Crystal record: Mg2Cd2Zn4Te5Se3 (Pm)

Mg2Cd2Zn4Te5Se3 was modelled from MgCdZn2Te4 (R3m; itself made from ZnTe by substitution) by replacing 37.5% of the Te by Se in an ordered pattern.

How was it computed?
Structure relaxed by HSE06 in the program VASP. Also run on that structure: G0W0@r2SCAN (VASP).

Computing times, on virtual CPUs of a shared Intel Xeon server
Method | k-points | One run
HSE06 (VASP) | 3×2×1 | 5.6 min on 6 CPUs
r2SCAN (VASP) | 6×3×2 | 4.6 min on 8 CPUs
r2SCAN0 (VASP) | 3×2×1 | 3 min on 6 CPUs
G0W0@r2SCAN (VASP) | 3×2×1 | 20 min on 16 CPUs
One run is the wall time to compute the 16-atom cell from scratch, at fixed geometry with those k-points, plus any analysis of its bands, orbitals and charges, which differs between methods. Semilocal runs correct the energies, forces and stresses of HSE06 (VASP) for a coarse k-mesh, and a single run's time leaves them out.

The G0W0@r2SCAN gap is rough, as its basis and k-mesh aren't fully converged. Spin-orbit coupling is left out of the properties listed below, though the crystal holds Te. The HSE06 k-mesh is coarse, which can put its gap about 0.1 eV off.

Where are the atoms?
The crystal is monoclinic, Pm (No. 6), with a = 7.530 Å, b = 4.355 Å, c = 14.484 Å, β = 100.1°. Its sites are Mg 1a (0.141, 0, 0.3692), 1b (0.606, 1/2, 0.3682); Zn 1a (0.874, 0, 0.6307), 1b (0.377, 1/2, 0.6243), 1b (0.863, 1/2, 0.1232), 1a (0.388, 0, 0.1284); Cd 1b (0.112, 1/2, 0.8710), 1a (0.640, 0, 0.8860); Se 1a (0.932, 0, 0.8052), 1a (0.439, 0, 0.3054), 1a (0.691, 0, 0.0731); Te 1b (0.439, 1/2, 0.8086), 1a (0.187, 0, 0.5655), 1b (0.689, 1/2, 0.5645), 1b (0.932, 1/2, 0.3072), 1b (0.190, 1/2, 0.0694).

What is known of its stability?
At 0 K, the machine-learned potential PET-OMat-S+D3(BJ) finds no imaginary vibration in a supercell of 32 atoms. Its HSE06 energy of mixing from MgCdZn2Te4 and MgCdZn2Se4 in the R3m structure is +12 meV/atom.

What does the calculation predict?
Property | Method and value
Band gap (eV) | HSE06 gives 1.72, G0W0@r2SCAN gives 1.92
Formation energy (eV/atom) | HSE06 gives −0.780
Volume per atom (Å³) | HSE06 gives 29.22

In HSE06 the gap is direct in this ordered cell; the valence edge is mainly Te p; the conduction edge is mainly Zn s and Te s. SOGGA typically makes a semiconductor's gap 1.2 eV too narrow. SOGGA in the program VASP disagrees on the band gap, giving 0.72 eV. PBEsol in the program VASP disagrees on the band gap, giving 0.76 eV.